Relaxed structures: Rb3RhF6

One point defect at a time was put into Rb3RhF6: Rb vacancy (7-fold site); Rb interstitial. The perfect cell has 30 atoms. Its lattice was held, and the atoms relaxed.

Rb3RhF6 (P-1), relaxed in r2SCAN:
{"group": "P-1", "cell": {"a": 6.184, "b": 6.329, "c": 6.37, "alpha": 63.22, "beta": 62.9, "gamma": 62.4}, "sites": [["F", "2i", 0.2221, 0.3472, 0.6843], ["F", "2i", 0.2723, 0.7857, 0.6372], ["F", "2i", 0.3714, 0.6845, 0.2093], ["Rb", "1a", 0, 0, 0], ["Rb", "2i", 0.2512, 0.2553, 0.2654], ["Rh", "1h", 0.5, 0.5, 0.5]]}

Rb3RhF6 (P-1), relaxed in r2SCAN+D3(BJ):
{"group": "P-1", "cell": {"a": 6.147, "b": 6.285, "c": 6.333, "alpha": 63.35, "beta": 63.06, "gamma": 62.45}, "sites": [["F", "2i", 0.2216, 0.3462, 0.6842], ["F", "2i", 0.2701, 0.7871, 0.6375], ["F", "2i", 0.3718, 0.6851, 0.2076], ["Rb", "1a", 0, 0, 0], ["Rb", "2i", 0.2511, 0.254, 0.2641], ["Rh", "1h", 0.5, 0.5, 0.5]]}

A neutral Rb vacancy (7-fold site) in Rb3RhF6 (P-1), 30-atom cell, spin-polarized, relaxed in r2SCAN:
29
Lattice="-0.0565 3.9386 -5.3657 -0.2927 7.4046 5.3057 9.1578 1.7064 5.2715" pbc="T T T"
Rh -0.191 7.611 -2.662
F 1.54 7.03 -2.002
Rb -0.06 3.185 -1.85
F 2.994 3.592 -1.504
Rb 2.204 5.66 0.26
F 0.485 3.277 0.888
Rb 5.914 7.431 1.145
Rb 3.027 1.739 1.228
F 3.156 7.966 1.335
F 7.11 4.621 1.419
F 1.538 10.271 1.393
F 4.222 10.485 1.485
F 4.404 4.636 1.659
F 0.611 5.495 2.561
Rh 2.934 9.467 2.572
Rh 5.853 3.717 2.659
F 8.247 7.483 2.804
F 7.266 2.776 3.703
F 1.652 8.473 3.697
F 4.363 8.698 3.714
F 4.579 2.833 3.871
F 5.989 5.23 3.924
Rb 5.478 11.371 4.006
Rb 3.147 5.531 4.162
F 8.34 9.737 4.401
Rb 6.571 7.652 5.227
F 5.439 9.626 6.715
F 7.293 5.971 7.312
Rb 8.885 8.538 10.096

A neutral Rb vacancy (7-fold site) in Rb3RhF6 (P-1), 30-atom cell, spin-polarized, relaxed in PBEsol:
29
Lattice="-0.0517 3.914 -5.3385 -0.282 7.3755 5.2916 9.1364 1.7161 5.2518" pbc="T T T"
Rh -0.181 7.569 -2.645
F 1.521 6.951 -1.94
Rb -0.065 3.177 -1.825
F 2.989 3.602 -1.511
Rb 2.211 5.615 0.298
F 0.541 3.255 0.886
Rb 5.91 7.438 1.138
Rb 3.008 1.725 1.26
F 3.148 7.93 1.344
F 7.096 4.631 1.415
F 1.524 10.226 1.407
F 4.203 10.445 1.469
F 4.404 4.645 1.69
F 0.654 5.45 2.577
Rh 2.926 9.439 2.569
Rh 5.857 3.716 2.653
F 8.204 7.477 2.781
F 7.277 2.765 3.66
F 1.654 8.459 3.705
F 4.361 8.688 3.694
F 4.602 2.82 3.868
F 6.003 5.203 3.937
Rb 5.471 11.319 3.979
Rb 3.158 5.433 4.172
F 8.275 9.717 4.387
Rb -0.258 6.778 4.793
Rb 6.553 7.654 5.199
F 5.426 9.617 6.679
F 7.307 5.996 7.238

A neutral Rb vacancy (7-fold site) in Rb3RhF6 (P-1), 30-atom cell, spin-polarized, relaxed in r2SCAN+D3(BJ):
29
Lattice="-0.0597 3.9265 -5.3371 -0.3025 7.3663 5.266 9.0988 1.6811 5.2348" pbc="T T T"
Rh -0.197 7.586 -2.647
F 1.559 7.032 -2.037
Rb -0.057 3.158 -1.852
F 2.965 3.563 -1.482
Rb 2.157 5.642 0.229
F 0.434 3.273 0.859
Rb 5.875 7.377 1.136
Rb 3.001 1.731 1.187
F 3.135 7.918 1.301
F 7.061 4.589 1.395
F 1.52 10.219 1.363
F 4.193 10.438 1.466
F 4.361 4.605 1.626
F 0.571 5.493 2.524
Rh 2.908 9.41 2.544
Rh 5.804 3.689 2.636
F 8.216 7.422 2.796
F 7.211 2.749 3.686
F 1.628 8.406 3.66
F 4.329 8.632 3.689
F 4.534 2.806 3.847
F 5.94 5.205 3.893
Rb 5.422 11.314 3.985
Rb 3.115 5.537 4.116
F 8.33 9.668 4.4
Rb 6.552 7.594 5.208
F 5.39 9.557 6.658
F 7.206 5.912 7.316
Rb 8.808 8.482 10.031

A neutral Rb interstitial in Rb3RhF6 (P-1), 30-atom cell, spin-polarized, relaxed in r2SCAN:
31
Lattice="-0.0565 3.9386 -5.3657 -0.2927 7.4046 5.3057 9.1578 1.7064 5.2715" pbc="T T T"
Rb 0.67 4.747 -2.734
F 3.089 3.786 -1.875
F 0.885 6.939 -1.155
Rb 2.487 5.285 0.398
Rb 3.67 1.563 0.99
Rb 5.488 7.287 1.137
F 1.627 10.285 1.06
F 1.459 2.931 1.188
F 4.992 4.504 1.338
F 4.356 10.091 1.311
Rb -0.171 7.764 1.356
F 2.805 7.779 1.391
F 7.761 4.469 2.041
F 7.744 8.029 2.308
Rh 2.819 9.468 2.426
Rh 6.089 3.605 2.739
Rh -0.103 4.006 2.731
F 1.089 5.662 2.809
F 4.471 2.751 3.538
F 1.252 8.915 3.533
Rb 5.485 11.434 3.599
F 4.101 8.637 3.689
F 5.904 5.178 3.952
F 7.089 2.626 4.162
Rb 3.172 5.1 4.256
F 7.606 10.198 4.414
Rb -0.268 6.825 4.767
Rb 6.433 7.78 4.751
Rb 8.537 4.683 4.916
F 8.063 6.751 6.559
F 6.023 9.408 6.904

A neutral Rb interstitial in Rb3RhF6 (P-1), 30-atom cell, spin-polarized, relaxed in PBEsol:
31
Lattice="-0.0517 3.914 -5.3385 -0.282 7.3755 5.2916 9.1364 1.7161 5.2518" pbc="T T T"
Rb 0.645 4.726 -2.745
F 3.054 3.787 -1.874
F 0.867 6.885 -1.154
Rb 2.478 5.253 0.41
Rb 3.672 1.56 1.026
F 1.63 10.238 1.048
Rb 5.488 7.271 1.139
F 1.469 2.902 1.171
Rb -0.157 7.735 1.333
F 4.359 10.06 1.336
F 4.99 4.509 1.367
F 2.822 7.746 1.402
F 7.746 4.451 2.05
F 7.72 8.026 2.305
Rh 2.814 9.439 2.426
Rh -0.092 3.984 2.704
Rh 6.084 3.6 2.757
F 1.122 5.605 2.79
F 1.239 8.876 3.502
F 4.469 2.752 3.553
Rb 5.456 11.399 3.626
F 4.081 8.633 3.713
F 5.906 5.169 3.967
F 7.081 2.616 4.172
Rb 3.184 5.079 4.26
F 7.591 10.17 4.377
Rb -0.237 6.775 4.702
Rb 6.427 7.773 4.741
Rb 8.535 4.669 4.894
F 8.097 6.743 6.499
F 6.02 9.377 6.905

A neutral Rb interstitial in Rb3RhF6 (P-1), 30-atom cell, spin-polarized, relaxed in r2SCAN+D3(BJ):
31
Lattice="-0.0597 3.9265 -5.3371 -0.3025 7.3663 5.266 9.0988 1.6811 5.2348" pbc="T T T"
Rb 0.669 4.729 -2.715
F 3.081 3.774 -1.866
F 0.887 6.913 -1.145
Rb 2.473 5.256 0.384
Rb 3.64 1.545 0.963
F 1.603 10.238 1.039
Rb 5.441 7.234 1.122
F 1.447 2.921 1.184
F 4.956 4.465 1.295
F 4.326 10.032 1.274
Rb -0.181 7.732 1.353
F 2.77 7.729 1.372
F 7.713 4.447 2.014
F 7.685 7.971 2.29
Rh 2.795 9.419 2.399
Rh 6.043 3.577 2.706
Rh -0.11 3.99 2.723
F 1.071 5.654 2.788
F 4.428 2.719 3.501
F 1.236 8.879 3.523
Rb 5.453 11.364 3.545
F 4.079 8.578 3.648
F 5.852 5.152 3.91
F 7.035 2.605 4.136
Rb 3.138 5.06 4.217
F 7.548 10.132 4.395
Rb 6.378 7.721 4.713
Rb 8.469 4.662 4.886
F 7.97 6.709 6.539
F 5.975 9.341 6.841
Rb 8.812 8.483 9.98
